Monoclinic SnWS5 from first principles

The starting structure is that of Nb2O5 (C2/c), with Nb replaced by equal parts of Sn and W and O replaced by S in one ordered arrangement.

The geometry is from PBEsol (VASP, 450 eV cutoff) under symmetry constraints. Single-point runs followed with the hybrid HSE06@PBE (GPAW) and r2SCAN (VASP).

Computing times, on virtual CPUs of a shared server
Method | k-points | One run
PBEsol (VASP) | 4×4×3 | not given
r2SCAN (VASP) | 4×4×3 | not given
HSE06@PBE (GPAW) | 2×2×2 | 2.6 min on 4 CPUs
One run is the wall time to compute the 14-atom cell from scratch, at fixed geometry with those k-points, plus any analysis of its bands, orbitals and charges, which differs between methods.

Spin-orbit coupling is left out of the properties listed below, though the crystal holds W. The formation energy's elemental references include the S8 molecule.

Monoclinic, C2 (No. 5), with a = 15.173 Å, b = 7.289 Å, c = 9.580 Å, β = 121.0°
S 4c (0.2018, 0.879, 0.244), 4c (0.2995, 0.626, 0.065), 2a (0, 0.837, 0), 2b (0, 0.149, 1/2), 4c (0.1284, 0.398, 0.136), 4c (0.4513, 0.115, 0.251)
Sn 4c (0.1276, 0.344, 0.710)
W 4c (0.1373, 0.646, 0.031)

Sn has 4 S at 2.40 to 2.44 Å; W has 5 S at 2.11 to 2.44 Å.

Property | Method and value
Band gap (eV) | PBEsol gives 0.22, HSE06@PBE gives 0.79, r2SCAN gives 0.36
Formation energy (eV/atom) | PBEsol gives −0.225
Volume per atom (Å³) | PBEsol gives 32.43
Harmonic-mean electron mass (m_e) | r2SCAN gives 0.283
Harmonic-mean hole mass (m_e) | r2SCAN gives 0.29

The PBEsol gap is so narrow that the bands may be crossed or inverted. Local-orbital LDA in the program SIESTA has no result, as its relaxation didn't settle in 14 steps. The machine-learned potential PET-OMat-S has no result, as it relaxes the parent to another structure.